Relaxed structures: Al5As4Sb

A uniaxial stress strained Al5As4Sb along [001]. Positive strain is tensile. The atoms and the rest of the lattice relaxed, so that the only stress is the imposed one.

Al5As4Sb (I-4), -1.6% uniaxial strain along [001], relaxed in r2SCAN (VASP):
{"group": "I-4", "cell": {"a": 9.178, "c": 5.685}, "sites": [["Al", "2a", 0, 0, 0], ["Al", "8g", 0.1052, 0.2904, 0.5168], ["As", "8g", 0.0996, 0.8039, 0.7499], ["Sb", "2c", 0, 0.5, 0.25]]}

Al5As4Sb (I-4), -1.6% uniaxial strain along [001], relaxed in PBEsol (VASP):
{"group": "I-4", "cell": {"a": 9.179, "c": 5.686}, "sites": [["Al", "2a", 0, 0, 0], ["Al", "8g", 0.1052, 0.2905, 0.5171], ["As", "8g", 0.0998, 0.804, 0.75], ["Sb", "2c", 0, 0.5, 0.25]]}

Al5As4Sb (I-4), -0.8% uniaxial strain along [001], relaxed in r2SCAN (VASP):
{"group": "I-4", "cell": {"a": 9.153, "c": 5.731}, "sites": [["Al", "2a", 0, 0, 0], ["Al", "8g", 0.1053, 0.2905, 0.5167], ["As", "8g", 0.0996, 0.8039, 0.7498], ["Sb", "2c", 0, 0.5, 0.25]]}

Al5As4Sb (I-4), -0.8% uniaxial strain along [001], relaxed in PBEsol (VASP):
{"group": "I-4", "cell": {"a": 9.154, "c": 5.732}, "sites": [["Al", "2a", 0, 0, 0], ["Al", "8g", 0.1052, 0.2905, 0.517], ["As", "8g", 0.0998, 0.8041, 0.7499], ["Sb", "2c", 0, 0.5, 0.25]]}

Al5As4Sb (I-4), +0.8% uniaxial strain along [001], relaxed in r2SCAN (VASP):
{"group": "I-4", "cell": {"a": 9.106, "c": 5.824}, "sites": [["Al", "2a", 0, 0, 0], ["Al", "8g", 0.1054, 0.2905, 0.5166], ["As", "8g", 0.0996, 0.804, 0.7497], ["Sb", "2c", 0, 0.5, 0.25]]}

Al5As4Sb (I-4), +0.8% uniaxial strain along [001], relaxed in PBEsol (VASP):
{"group": "I-4", "cell": {"a": 9.105, "c": 5.824}, "sites": [["Al", "2a", 0, 0, 0], ["Al", "8g", 0.1053, 0.2906, 0.5169], ["As", "8g", 0.0998, 0.8042, 0.7497], ["Sb", "2c", 0, 0.5, 0.25]]}

Al5As4Sb (I-4), +1.6% uniaxial strain along [001], relaxed in r2SCAN (VASP):
{"group": "I-4", "cell": {"a": 9.084, "c": 5.87}, "sites": [["Al", "2a", 0, 0, 0], ["Al", "8g", 0.1054, 0.2905, 0.5165], ["As", "8g", 0.0996, 0.8041, 0.7496], ["Sb", "2c", 0, 0.5, 0.25]]}

Al5As4Sb (I-4), +1.6% uniaxial strain along [001], relaxed in PBEsol (VASP):
{"group": "I-4", "cell": {"a": 9.081, "c": 5.871}, "sites": [["Al", "2a", 0, 0, 0], ["Al", "8g", 0.1053, 0.2906, 0.5168], ["As", "8g", 0.0998, 0.8043, 0.7496], ["Sb", "2c", 0, 0.5, 0.25]]}

Al5As4Sb (I-4), +1.6% uniaxial strain along [001], other dimensions held, relaxed in r2SCAN (VASP):
{"group": "I-4", "cell": {"a": 9.129, "c": 5.87}, "sites": [["Al", "2a", 0, 0, 0], ["Al", "8g", 0.1053, 0.2905, 0.5164], ["As", "8g", 0.0996, 0.804, 0.7496], ["Sb", "2c", 0, 0.5, 0.25]]}

Al5As4Sb (I-4), +1.6% uniaxial strain along [001], other dimensions held, relaxed in PBEsol (VASP):
{"group": "I-4", "cell": {"a": 9.129, "c": 5.871}, "sites": [["Al", "2a", 0, 0, 0], ["Al", "8g", 0.1053, 0.2906, 0.5166], ["As", "8g", 0.0998, 0.8042, 0.7497], ["Sb", "2c", 0, 0.5, 0.25]]}
